Relaxed structures: NiO2

In NiO2, one Ni atom in 9 was replaced by Sb or Te. All runs used one cell of 27 atoms, in which the atoms and the lattice relaxed.

Sb substituting for Ni in NiO2 (P-3m1), 1 in 9, relaxed in r2SCAN+D3(BJ) (our DFT code) (doubtful):
{"group": "R-3m", "cell": {"a": 8.478, "c": 13.165}, "sites": [["Ni", "6c", 0, 0, 0.3329], ["Ni", "18f", 0, 0.3385, 0], ["O", "18h", 0.0975, 0.5487, 0.5927], ["O", "18h", 0.1096, 0.2191, 0.5962], ["O", "18h", 0.1109, 0.2219, 0.2624], ["Sb", "3a", 0, 0, 0]]}

Sb substituting for Ni in NiO2 (P-3m1), 1 in 9, relaxed in rVV10 (our DFT code):
{"group": "R-3m", "cell": {"a": 8.686, "c": 12.904}, "sites": [["Ni", "6c", 0, 0, 0.3335], ["Ni", "18f", 0, 0.3383, 0], ["O", "18h", 0.0968, 0.5484, 0.5904], ["O", "18h", 0.1096, 0.2192, 0.5936], ["O", "18h", 0.1107, 0.2215, 0.2604], ["Sb", "3a", 0, 0, 0]]}

Sb substituting for Ni in NiO2 (P-3m1), 1 in 9, relaxed in r2SCAN+rVV10 (our DFT code):
{"group": "R-3m", "cell": {"a": 8.474, "c": 13.015}, "sites": [["Ni", "6c", 0, 0, 0.333], ["Ni", "18f", 0, 0.3385, 0], ["O", "18h", 0.0974, 0.5487, 0.5919], ["O", "18h", 0.1096, 0.2191, 0.5953], ["O", "18h", 0.1109, 0.2218, 0.2615], ["Sb", "3a", 0, 0, 0]]}

Sb substituting for Ni in NiO2 (P-3m1), 1 in 9, relaxed in HSE06+D3(BJ) (our DFT code):
{"group": "R-3m", "cell": {"a": 8.414, "c": 13.188}, "sites": [["Ni", "6c", 0, 0, 0.3329], ["Ni", "18f", 0, 0.3385, 0], ["O", "18h", 0.0975, 0.5488, 0.5936], ["O", "18h", 0.1096, 0.2191, 0.5971], ["O", "18h", 0.1111, 0.2222, 0.2633], ["Sb", "3a", 0, 0, 0]]}

Sb substituting for Ni in NiO2 (P-3m1), 1 in 9, relaxed in LDA (SIESTA):
{"group": "R-3m", "cell": {"a": 8.474, "c": 12.281}, "sites": [["Ni", "6c", 0, 0, 0.3338], ["Ni", "18f", 0, 0.3388, 0], ["O", "18h", 0.0926, 0.5463, 0.5882], ["O", "18h", 0.1096, 0.2192, 0.5913], ["O", "18h", 0.1103, 0.2206, 0.2585], ["Sb", "3a", 0, 0, 0]]}

Te substituting for Ni in NiO2 (P-3m1), 1 in 9, spin-polarized, relaxed in r2SCAN+D3(BJ) (our DFT code) (doubtful):
{"group": "R-3m", "cell": {"a": 8.49, "c": 13.19}, "sites": [["Ni", "6c", 0, 0, 0.3299], ["Ni", "18f", 0, 0.3385, 0], ["O", "18h", 0.1073, 0.5537, 0.5915], ["O", "18h", 0.1092, 0.2183, 0.599], ["O", "18h", 0.1103, 0.5552, 0.9272], ["Te", "3a", 0, 0, 0]]}

Te substituting for Ni in NiO2 (P-3m1), 1 in 9, spin-polarized, relaxed in rVV10 (our DFT code) (doubtful):
{"group": "R-3m", "cell": {"a": 8.705, "c": 12.818}, "sites": [["Ni", "6c", 0, 0, 0.3312], ["Ni", "18f", 0, 0.3382, 0], ["O", "18h", 0.1047, 0.5523, 0.5887], ["O", "18h", 0.1095, 0.219, 0.5952], ["O", "18h", 0.1099, 0.5549, 0.9254], ["Te", "3a", 0, 0, 0]]}

Te substituting for Ni in NiO2 (P-3m1), 1 in 9, spin-polarized, relaxed in r2SCAN+rVV10 (our DFT code):
{"group": "R-3m", "cell": {"a": 8.485, "c": 13.028}, "sites": [["Ni", "6c", 0, 0, 0.3297], ["Ni", "18f", 0, 0.3385, 0], ["O", "18h", 0.1073, 0.5536, 0.5904], ["O", "18h", 0.1092, 0.2183, 0.5982], ["O", "18h", 0.1104, 0.5552, 0.9261], ["Te", "3a", 0, 0, 0]]}
